Tetragonal Ti2Nb2MoCo3 from first principles

This crystal was derived from Ti4MoCo3 (P4/mmm) by making a 2 + 2 superlattice of Ti and Nb (001) planes.

We optimised the atoms and lattice with plane-wave PBEsol in VASP, keeping the symmetry. We then ran r2SCAN (VASP) and MS-B86bl (VASP) on the result. For comparison we relaxed it with the machine-learned potential PET-OMat-S.

Computing times, on virtual CPUs of a shared Intel Xeon server
Method | k-points | One run
PBEsol (VASP) | 13×13×3 | not given
r2SCAN (VASP) | 13×13×3 | not given
MS-B86bl (VASP) | 13×13×3 | not given
PET-OMat-S | n/a | under 1 s on 1 CPU
PBEsol+DMFT (w2dynamics) | 14×14×4 | 27 min on 16 CPUs
One run is the wall time to compute the 8-atom cell from scratch, at fixed geometry with those k-points, plus any analysis of its bands, orbitals and charges, which differs between methods. DMFT's k-points and times are for primitive cells, which can have fewer atoms, and one run covers its bands and all the iterations of its loop.

MS-B86bl is a meta-GGA “made simple”, meant for molecules on metals. The density of states is a broadened average over interpolated bands, and can be 20% or more from the value at the Fermi level itself. The spins were started parallel, and another order may lie lower.

Tetragonal, P4mm (No. 99), with a = 3.059 Å, c = 11.936 Å
Nb 1a (0, 0, 0.1276), 1a (0, 0, 0.3812)
Ti 1a (0, 0, 0.8660), 1a (0, 0, 0.6265)
Co 1b (1/2, 1/2, 0.5092), 1b (1/2, 1/2, 0.2556), 1b (1/2, 1/2, 0.7397)
Mo 1b (1/2, 1/2, 0.9942)

Property | Method and value
Formation energy (eV/atom) | PBEsol gives −0.182, PET-OMat-S gives −0.173
Spin moment per atom (μB) | PBEsol gives 0.29, r2SCAN gives 0.46, MS-B86bl gives 0.46
Volume per atom (Å³) | PBEsol gives 13.97, PET-OMat-S gives 14.63
Bulk modulus (GPa) | PET-OMat-S gives 169
Density of states within 0.4 eV of E_F (states/eV per atom) | PBEsol gives 1.06, r2SCAN gives 0.64, MS-B86bl gives 0.68

It has no band gap in PBEsol, and the states at the Fermi level are mainly Co d and Nb d. Dynamical mean-field theory (PBEsol+DMFT in w2dynamics; U = 7.3 eV and J = 0.88 eV on Co d; U = 3.2 eV and J = 0.53 eV on Mo d; U = 3 eV and J = 0.48 eV on Nb d; U = 3.7 eV and J = 0.57 eV on Ti d) describes the paramagnet at 600 K. Such results depend on U and J. The paramagnet is a Fermi liquid. It has a mass enhancement of 1.7 and no large unscreened d moment.

At 0 K, PET-OMat-S finds no imaginary vibration in a supercell of 32 atoms.